Crystal record: Ti4Fe2Ir4Pd2ZnGa3 (Fmm2)

This crystal was modelled from Ti2FeIr2PdAl2 (P-4m2) by replacing Al by Zn, then replacing 75% of the Zn by Ga in an ordered pattern.

How was it computed?
The geometry is from r2SCAN (our DFT code, 500 eV cutoff) under symmetry constraints. Single-point runs followed with the hybrid HSE06 (our DFT code). Values from the machine-learned potential MACE-MPA-0 follow a separate relaxation.

Computing times, on virtual CPUs of a shared AMD EPYC server
Method | k-points | One run
r2SCAN (our DFT code) | 5×5×5 | 2.3 min on 4 CPUs
r2SCAN (VASP) | 5×5×5 | not given
v2-sregTM (VASP) | 5×5×5 | not given
r2SCAN (our DFT code, second run) | 5×5×5 | 2.4 min on 2 CPUs
HISS (our DFT code) | 5×5×5 | 5.4 min on 16 CPUs
HSE06 (our DFT code) | 5×5×5 | 3.9 min on 16 CPUs
MACE-MPA-0 | n/a | under 1 s on 1 CPU
One run is the wall time to compute the 16-atom cell from scratch, at fixed geometry with those k-points, plus any analysis of its bands, orbitals and charges, which differs between methods.

r2SCAN tends to overstate a metal's moments. HSE06 tends to make a metal's bands too wide and its moments too large, so a GGA is often nearer to measurement. The spins were started parallel, and another order may lie lower.

Where are the atoms?
data_Ti4Fe2Ir4Pd2ZnGa3
_symmetry_space_group_name_H-M 'Fmm2'
_symmetry_Int_Tables_number 42
_cell_length_a 8.234
_cell_length_b 8.249
_cell_length_c 13.136
_cell_angle_alpha 90
_cell_angle_beta 90
_cell_angle_gamma 90
loop_
_atom_site_label
_atom_site_fract_x
_atom_site_fract_y
_atom_site_fract_z
Ga1 0.25 0.25 0.1287
Ga2 0 0 0.3715
Zn1 0 0 0.8717
Ti1 0.25 0.25 0.368
Ti2 0 0 0.6318
Ti3 0 0 0.1321
Fe1 0 0.2498 0.2496
Pd1 0.2512 0 0.4995
Ir1 0.2495 0 0.2497
Ir2 0 0.2511 0.001

What is known of its stability?
At 0 K, MACE-MPA-0 finds no imaginary vibration in a supercell of 64 atoms. Its r2SCAN energy of mixing from Ti2FeIr2PdZn2 and Ti2FeIr2PdGa2 in the P-4m2 structure is −25 meV/atom.

What does the calculation predict?
Property | r2SCAN | HSE06 | MACE-MPA-0
Formation energy (eV/atom) | −0.669 | n/a | −0.631
Spin moment per atom (μB) | 0.08 | 0.25 | n/a
Volume per atom (Å³) | 13.94 | n/a | 14.17
Bulk modulus (GPa) | n/a | n/a | 185

It has no band gap in r2SCAN. It has none in HISS or HSE06 either.